Relaxed structures: Sr2ZnN2

In Sr2ZnN2, a fraction x of the Zn atoms was replaced by Mg. Every composition used one cell of 10 atoms with 2 of these sites, and the atoms and the lattice relaxed.

Sr2ZnN2 (Fmmm), relaxed in r2SCAN (VASP):
{"group": "Fmmm", "cell": {"a": 5.456, "b": 5.457, "c": 12.81}, "sites": [["N", "8i", 0, 0, 0.1427], ["Sr", "8i", 0, 0, 0.3415], ["Zn", "4a", 0, 0, 0]]}

Sr2ZnN2 (started in Fmmm), relaxed in PBEsol (VASP) (doubtful: it relaxed to a cell whose proportions differ from the given one's by over 8%):
{"group": "I4/mmm", "cell": {"a": 3.826, "c": 12.712}, "sites": [["N", "4e", 0, 0, 0.1434], ["Sr", "4e", 0, 0, 0.3416], ["Zn", "2a", 0, 0, 0]]}

Sr2ZnN2 (started in Fmmm), relaxed in LDA+U (Quantum ESPRESSO):
{"group": "I4/mmm", "cell": {"a": 3.771, "c": 12.644}, "sites": [["N", "4e", 0, 0, 0.144], ["Sr", "4e", 0, 0, 0.3409], ["Zn", "2a", 0, 0, 0]]}

Sr2ZnN2 (started in Fmmm), relaxed in SCAN (VASP):
{"group": "I4/mmm", "cell": {"a": 3.853, "c": 12.769}, "sites": [["N", "4e", 0, 0, 0.1426], ["Sr", "4e", 0, 0, 0.3419], ["Zn", "2a", 0, 0, 0]]}

Sr4MgZnN4 (Cmmm), relaxed in LDA+U (Quantum ESPRESSO):
{"group": "Cmmm", "cell": {"a": 5.319, "b": 13.069, "c": 5.315}, "sites": [["Mg", "2a", 0, 0, 0], ["N", "4i", 0, 0.1478, 0], ["N", "4j", 0, 0.3598, 0.5], ["Sr", "4i", 0, 0.3386, 0], ["Sr", "4j", 0, 0.1645, 0.5], ["Zn", "2c", 0, 0.5, 0.5]]}

Sr4MgZnN4 (Cmmm), relaxed in SCAN (VASP):
{"group": "Cmmm", "cell": {"a": 5.434, "b": 13.22, "c": 5.43}, "sites": [["Mg", "2a", 0, 0, 0], ["N", "4i", 0, 0.1467, 0], ["N", "4j", 0, 0.3613, 0.5], ["Sr", "4i", 0, 0.3392, 0], ["Sr", "4j", 0, 0.1635, 0.5], ["Zn", "2c", 0, 0.5, 0.5]]}

Sr2MgN2 (I4/mmm), relaxed in r2SCAN (VASP):
{"group": "I4/mmm", "cell": {"a": 3.842, "c": 13.683}, "sites": [["Mg", "2a", 0, 0, 0], ["N", "4e", 0, 0, 0.1433], ["Sr", "4e", 0, 0, 0.3346]]}

Sr2MgN2 (I4/mmm), relaxed in PBEsol (VASP) (doubtful: it relaxed to a cell whose proportions differ from the given one's by over 8%):
{"group": "I4/mmm", "cell": {"a": 3.806, "c": 13.63}, "sites": [["Mg", "2a", 0, 0, 0], ["N", "4e", 0, 0, 0.1444], ["Sr", "4e", 0, 0, 0.3346]]}
